Computed properties of Zr2InGa2 (P4/mbm)

The starting structure is a calculated one from the Alexandria database (agm002978898).

How was it computed?
We optimised the atoms and lattice with plane-wave r2SCAN in our DFT code, keeping the symmetry. For comparison we relaxed it with PBEsol (our DFT code), the machine-learned potential PET-OMAD-S and the hybrid HSE06 (our DFT code).

Computing times, on virtual CPUs of a shared AMD EPYC server
Method | k-points | One run
r2SCAN (our DFT code) | 5×5×9 | 41 s on 1 CPU
r2SCAN (VASP) | 5×5×9 | not given
PBEsol (our DFT code) | 5×5×9 | 24 s on 1 CPU
r2SCAN+SOC (our DFT code) | 5×5×9 | 68 s on 2 CPUs
HSE06 (our DFT code) | 5×5×9 | 38 s on 8 CPUs
PET-OMAD-S | n/a | under 1 s on 1 CPU
One run is the wall time to compute the 10-atom cell from scratch, at fixed geometry with those k-points, plus any analysis of its bands, orbitals and charges, which differs between methods.

HSE06 tends to make a metal's bands too wide and its moments too large, so a GGA is often nearer to measurement. The density of states is a broadened average over interpolated bands, and can be 20% or more from the value at the Fermi level itself.

What does the calculation predict?
Property | Method and value
Formation energy (eV/atom) | r2SCAN gives −0.583, PBEsol gives −0.552, PET-OMAD-S gives −0.535, HSE06 gives −0.575
Bulk modulus (GPa) | PBEsol gives 116, PET-OMAD-S gives 103, HSE06 gives 115
Density of states within 0.4 eV of E_F (states/eV per atom) | r2SCAN gives 0.45, PBEsol gives 0.48, HSE06 gives 0.36
Shear modulus (GPa) | PBEsol gives 73, PET-OMAD-S gives 56, HSE06 gives 76

What is known of its stability?
At 0 K, PBEsol finds no imaginary vibration at the zone centre.

Where are the atoms?
data_Zr2InGa2
_symmetry_space_group_name_H-M 'P4/mbm'
_symmetry_Int_Tables_number 127
_cell_length_a 6.961
_cell_length_b 6.961
_cell_length_c 3.993
_cell_angle_alpha 90
_cell_angle_beta 90
_cell_angle_gamma 90
loop_
_atom_site_label
_atom_site_fract_x
_atom_site_fract_y
_atom_site_fract_z
Ga1 0.1233 0.3767 0.5
Zr1 0.3233 0.1767 0
In1 0 0 0.5